Relaxed structures: TiCo2P2

Films of TiCo2P2 with (11-20) faces were cut to different thicknesses. Each has the bulk's composition, and bare surfaces. Indices refer to the conventional cell of the ordered crystal (P-3m1). The in-plane lattice was held at the bulk's, and all atoms relaxed.

The (11-20) surface of TiCo2P2 (P-3m1), 3.6 Å film, spin-polarized, relaxed in r2SCAN (VASP):
10
Lattice="5.7331 0 0 0 6.2231 0 0 0 14.7896" pbc="T T F"
P 1.414 1.199 6.26
P 4.319 5.024 6.26
Co 3.66 0.943 6.619
Co 2.073 5.28 6.619
Ti 0 3.112 6.946
Ti 0 0 7.844
Co 2.073 2.168 8.17
Co 3.66 4.055 8.17
P 4.319 1.913 8.529
P 1.414 4.31 8.529

The (11-20) surface of TiCo2P2 (P-3m1), 3.6 Å film, spin-polarized, relaxed in PBEsol (VASP):
10
Lattice="5.6869 0 0 0 6.2 0 0 0 14.7896" pbc="T T F"
P 1.452 1.116 6.319
P 4.235 5.084 6.319
Co 3.653 0.941 6.692
Co 2.034 5.259 6.692
Ti 0 3.1 6.8
Ti 0 0 7.99
Co 2.034 2.159 8.098
Co 3.653 4.041 8.098
P 4.235 1.984 8.471
P 1.452 4.216 8.471

The (11-20) surface of TiCo2P2 (P-3m1), 5.4 Å film, relaxed in r2SCAN (VASP):
15
Lattice="5.7331 0 0 0 6.2231 0 0 0 16.5793" pbc="T T F"
P 1.457 1.069 6.432
P 4.276 5.154 6.432
Co 3.659 0.981 6.567
Co 2.074 5.243 6.567
Ti 0 3.112 6.737
Ti 0 0 8.29
P 4.205 2.013 8.29
Co 2.035 2.099 8.29
Co 3.698 4.124 8.29
P 1.528 4.21 8.29
Ti 0 3.112 9.842
Co 3.659 0.981 10.012
Co 2.074 5.243 10.012
P 1.457 1.069 10.147
P 4.276 5.154 10.147

The (11-20) surface of TiCo2P2 (P-3m1), 5.4 Å film, relaxed in PBEsol (VASP):
15
Lattice="5.6869 0 0 0 6.2 0 0 0 16.5793" pbc="T T F"
P 1.43 1.065 6.432
P 4.257 5.135 6.432
Co 3.636 0.98 6.567
Co 2.051 5.22 6.567
Ti 0 3.1 6.74
Ti 0 0 8.29
P 4.182 2.011 8.29
Co 2.017 2.079 8.29
Co 3.67 4.121 8.29
P 1.505 4.188 8.29
Ti 0 3.1 9.839
Co 3.636 0.98 10.012
Co 2.051 5.22 10.012
P 1.43 1.065 10.147
P 4.257 5.135 10.147

The (11-20) surface of TiCo2P2 (P-3m1), 7.2 Å film, relaxed in r2SCAN (VASP):
20
Lattice="5.7331 0 0 0 6.2231 0 0 0 18.3689" pbc="T T F"
P 1.446 1.053 6.4
P 4.287 5.17 6.4
Co 3.653 0.985 6.575
Co 2.08 5.238 6.575
Ti 0 3.112 6.707
Co 2.029 2.096 8.243
Co 3.704 4.127 8.243
Ti 0 0 8.282
P 4.219 2.026 8.307
P 1.514 4.197 8.307
Co 3.704 1.015 10.125
P 1.514 1.086 10.062
Ti 0 3.112 10.087
P 4.219 5.137 10.062
Co 2.029 5.208 10.125
Ti 0 0 11.662
Co 2.08 2.127 11.794
Co 3.653 4.096 11.794
P 4.287 2.058 11.969
P 1.446 4.165 11.969

The (11-20) surface of TiCo2P2 (P-3m1), 7.2 Å film, relaxed in PBEsol (VASP):
20
Lattice="5.6869 0 0 0 6.2 0 0 0 18.3689" pbc="T T F"
P 1.417 1.049 6.396
P 4.269 5.151 6.396
Co 3.634 0.983 6.585
Co 2.053 5.217 6.585
Ti 0 3.1 6.715
Co 2.011 2.081 8.234
Co 3.676 4.119 8.234
Ti 0 0 8.298
P 4.195 2.021 8.321
P 1.492 4.179 8.321
P 1.492 1.079 10.048
P 4.195 5.121 10.048
Co 3.676 1.019 10.135
Ti 0 3.1 10.071
Co 2.011 5.181 10.135
Ti 0 0 11.653
Co 2.053 2.117 11.784
Co 3.634 4.083 11.784
P 4.269 2.051 11.973
P 1.417 4.149 11.973
